Relaxed structures: TiNiCu4Al2

Biaxial strain was applied to TiNiCu4Al2 in the (010) plane. Positive strain is tensile. Indices refer to the conventional cell of the ordered crystal (Pmmm). On the tetragonal axes of the simpler crystal in which Al and Ti aren't told apart, (010) is of the type {100}. The atoms and the rest of the lattice relaxed, so that the only stress is the imposed one.

TiNiCu4Al2 (Pmmm), relaxed in PBEsol:
{"group": "Pmmm", "cell": {"a": 3.457, "b": 5.31, "c": 5.478}, "sites": [["Al", "1a", 0, 0, 0], ["Al", "1e", 0, 0.5, 0], ["Cu", "4v", 0.5, 0.2585, 0.2534], ["Ni", "1g", 0, 0.5, 0.5], ["Ti", "1c", 0, 0, 0.5]]}

TiNiCu4Al2 (Pmmm), relaxed in HSE06:
{"group": "Pmmm", "cell": {"a": 3.452, "b": 5.37, "c": 5.585}, "sites": [["Al", "1a", 0, 0, 0], ["Al", "1e", 0, 0.5, 0], ["Cu", "4v", 0.5, 0.2583, 0.2517], ["Ni", "1g", 0, 0.5, 0.5], ["Ti", "1c", 0, 0, 0.5]]}

TiNiCu4Al2 (Pmmm), -2% biaxial strain in the (010) plane, relaxed in r2SCAN:
{"group": "Pmmm", "cell": {"a": 3.394, "b": 5.394, "c": 5.446}, "sites": [["Al", "1a", 0, 0, 0], ["Al", "1c", 0, 0, 0.5], ["Cu", "4v", 0.5, 0.2528, 0.2603], ["Ni", "1g", 0, 0.5, 0.5], ["Ti", "1e", 0, 0.5, 0]]}

TiNiCu4Al2 (Pmmm), -2% biaxial strain in the (010) plane, relaxed in PBEsol:
{"group": "Pmmm", "cell": {"a": 3.388, "b": 5.369, "c": 5.436}, "sites": [["Al", "1a", 0, 0, 0], ["Al", "1c", 0, 0, 0.5], ["Cu", "4v", 0.5, 0.2538, 0.2604], ["Ni", "1g", 0, 0.5, 0.5], ["Ti", "1e", 0, 0.5, 0]]}

TiNiCu4Al2 (Pmmm), -2% biaxial strain in the (010) plane, relaxed in HSE06:
{"group": "Pmmm", "cell": {"a": 3.386, "b": 5.473, "c": 5.48}, "sites": [["Al", "1a", 0, 0, 0], ["Al", "1c", 0, 0, 0.5], ["Cu", "4v", 0.5, 0.2522, 0.2599], ["Ni", "1g", 0, 0.5, 0.5], ["Ti", "1e", 0, 0.5, 0]]}

TiNiCu4Al2 (Pmmm), -1% biaxial strain in the (010) plane, relaxed in r2SCAN:
{"group": "Pmmm", "cell": {"a": 3.429, "b": 5.382, "c": 5.449}, "sites": [["Al", "1a", 0, 0, 0], ["Al", "1e", 0, 0.5, 0], ["Cu", "4v", 0.5, 0.2593, 0.2526], ["Ni", "1g", 0, 0.5, 0.5], ["Ti", "1c", 0, 0, 0.5]]}

TiNiCu4Al2 (Pmmm), -1% biaxial strain in the (010) plane, relaxed in PBEsol:
{"group": "Pmmm", "cell": {"a": 3.422, "b": 5.37, "c": 5.423}, "sites": [["Al", "1a", 0, 0, 0], ["Al", "1e", 0, 0.5, 0], ["Cu", "4v", 0.5, 0.2594, 0.2536], ["Ni", "1g", 0, 0.5, 0.5], ["Ti", "1c", 0, 0, 0.5]]}

TiNiCu4Al2 (Pmmm), -1% biaxial strain in the (010) plane, relaxed in HSE06:
{"group": "Pmmm", "cell": {"a": 3.421, "b": 5.42, "c": 5.529}, "sites": [["Al", "1a", 0, 0, 0], ["Al", "1e", 0, 0.5, 0], ["Cu", "4v", 0.5, 0.2591, 0.2519], ["Ni", "1g", 0, 0.5, 0.5], ["Ti", "1c", 0, 0, 0.5]]}

TiNiCu4Al2 (Pmmm), +1% biaxial strain in the (010) plane, relaxed in r2SCAN:
{"group": "Pmmm", "cell": {"a": 3.498, "b": 5.276, "c": 5.559}, "sites": [["Al", "1a", 0, 0, 0], ["Al", "1e", 0, 0.5, 0], ["Cu", "4v", 0.5, 0.2577, 0.252], ["Ni", "1g", 0, 0.5, 0.5], ["Ti", "1c", 0, 0, 0.5]]}

TiNiCu4Al2 (Pmmm), +1% biaxial strain in the (010) plane, relaxed in PBEsol:
{"group": "Pmmm", "cell": {"a": 3.491, "b": 5.259, "c": 5.533}, "sites": [["Al", "1a", 0, 0, 0], ["Al", "1e", 0, 0.5, 0], ["Cu", "4v", 0.5, 0.2576, 0.2532], ["Ni", "1g", 0, 0.5, 0.5], ["Ti", "1c", 0, 0, 0.5]]}

TiNiCu4Al2 (Pmmm), +1% biaxial strain in the (010) plane, relaxed in HSE06:
{"group": "Pmmm", "cell": {"a": 3.49, "b": 5.318, "c": 5.64}, "sites": [["Al", "1a", 0, 0, 0], ["Al", "1e", 0, 0.5, 0], ["Cu", "4v", 0.5, 0.2575, 0.2517], ["Ni", "1g", 0, 0.5, 0.5], ["Ti", "1c", 0, 0, 0.5]]}

TiNiCu4Al2 (Pmmm), +2% biaxial strain in the (010) plane, relaxed in r2SCAN (doubtful):
{"group": "Pmmm", "cell": {"a": 3.533, "b": 5.229, "c": 5.614}, "sites": [["Al", "1a", 0, 0, 0], ["Al", "1e", 0, 0.5, 0], ["Cu", "4v", 0.5, 0.257, 0.2517], ["Ni", "1g", 0, 0.5, 0.5], ["Ti", "1c", 0, 0, 0.5]]}

TiNiCu4Al2 (Pmmm), +2% biaxial strain in the (010) plane, relaxed in PBEsol:
{"group": "Pmmm", "cell": {"a": 3.526, "b": 5.21, "c": 5.588}, "sites": [["Al", "1a", 0, 0, 0], ["Al", "1e", 0, 0.5, 0], ["Cu", "4v", 0.5, 0.2569, 0.253], ["Ni", "1g", 0, 0.5, 0.5], ["Ti", "1c", 0, 0, 0.5]]}

TiNiCu4Al2 (Pmmm), +2% biaxial strain in the (010) plane, relaxed in HSE06:
{"group": "Pmmm", "cell": {"a": 3.524, "b": 5.271, "c": 5.696}, "sites": [["Al", "1a", 0, 0, 0], ["Al", "1e", 0, 0.5, 0], ["Cu", "4v", 0.5, 0.2566, 0.2517], ["Ni", "1g", 0, 0.5, 0.5], ["Ti", "1c", 0, 0, 0.5]]}

TiNiCu4Al2 (Pmmm), +2% biaxial strain in the (010) plane, other dimensions held, relaxed in r2SCAN:
{"group": "Pmmm", "cell": {"a": 3.533, "b": 5.327, "c": 5.614}, "sites": [["Al", "1a", 0, 0, 0], ["Al", "1e", 0, 0.5, 0], ["Cu", "4v", 0.5, 0.2579, 0.2529], ["Ni", "1g", 0, 0.5, 0.5], ["Ti", "1c", 0, 0, 0.5]]}

TiNiCu4Al2 (Pmmm), +2% biaxial strain in the (010) plane, other dimensions held, relaxed in PBEsol:
{"group": "Pmmm", "cell": {"a": 3.526, "b": 5.311, "c": 5.588}, "sites": [["Al", "1a", 0, 0, 0], ["Al", "1e", 0, 0.5, 0], ["Cu", "4v", 0.5, 0.258, 0.2543], ["Ni", "1g", 0, 0.5, 0.5], ["Ti", "1c", 0, 0, 0.5]]}

TiNiCu4Al2 (Pmmm), +2% biaxial strain in the (010) plane, other dimensions held, relaxed in HSE06:
{"group": "Pmmm", "cell": {"a": 3.524, "b": 5.367, "c": 5.696}, "sites": [["Al", "1a", 0, 0, 0], ["Al", "1e", 0, 0.5, 0], ["Cu", "4v", 0.5, 0.2576, 0.2525], ["Ni", "1g", 0, 0.5, 0.5], ["Ti", "1c", 0, 0, 0.5]]}
